Y8ZnAl2 (C2/m)

The starting structure is a calculated one from the Alexandria database (agm005943400).

How was it computed?
Our DFT code relaxed the cell in r2SCAN, with our DFT code's soft PAW datasets, plane waves to 500 eV, Gaussian smearing of 0.1 eV. That geometry also served for the hybrid HSE06 (our DFT code). A copy was also relaxed with PBEsol (our DFT code).

Computing times, on virtual CPUs of a shared AMD EPYC server
Method | k-points | One run
r2SCAN (our DFT code) | 6×6×5 | 58 s on 2 CPUs
r2SCAN (VASP) | 6×6×5 | not given
PBEsol (our DFT code) | 6×6×5 | 61 s on 1 CPU
r2SCAN+SOC (our DFT code) | 6×6×5 | 52 s on 6 CPUs
MS-PBEl (VASP) | 6×6×5 | not given
HSE06 (our DFT code) | 6×6×5 | 56 s on 8 CPUs
HISS (our DFT code) | 6×6×5 | 52 s on 8 CPUs
One run is the wall time to compute the 11-atom cell from scratch, at fixed geometry with those k-points, plus any analysis of its bands, orbitals and charges, which differs between methods.

HSE06 tends to make a metal's bands too wide and its moments too large, so a GGA is often nearer to measurement. The density of states is a broadened average over interpolated bands, and can be 20% or more from the value at the Fermi level itself.

Where are the atoms?
data_Y8ZnAl2
_symmetry_space_group_name_H-M 'C2/m'
_symmetry_Int_Tables_number 12
_cell_length_a 18.501
_cell_length_b 5.091
_cell_length_c 6.737
_cell_angle_alpha 90
_cell_angle_beta 104.62
_cell_angle_gamma 90
loop_
_atom_site_label
_atom_site_fract_x
_atom_site_fract_y
_atom_site_fract_z
Al1 0.3147 0 0.2595
Zn1 0 0 0
Y1 0.0931 0 0.4604
Y2 0.844 0 0.0304
Y3 0.2934 0 0.6988
Y4 0.4789 0 0.2216

What is known of its stability?
At 0 K, PBEsol finds no imaginary vibration at the zone centre.

What does the calculation predict?
Property | r2SCAN | HSE06 | PBEsol
Formation energy (eV/atom) | −0.234 | n/a | −0.194
Volume per atom (Å³) | 27.91 | n/a | 26.67
Bulk modulus (GPa) | n/a | n/a | 51
Density of states within 0.4 eV of E_F (states/eV per atom) | 0.96 | 0.77 | 1.06
Shear modulus (GPa) | n/a | n/a | 24

It has no band gap in r2SCAN, and the states at the Fermi level are mainly Y d. It has none in HSE06 or HISS either.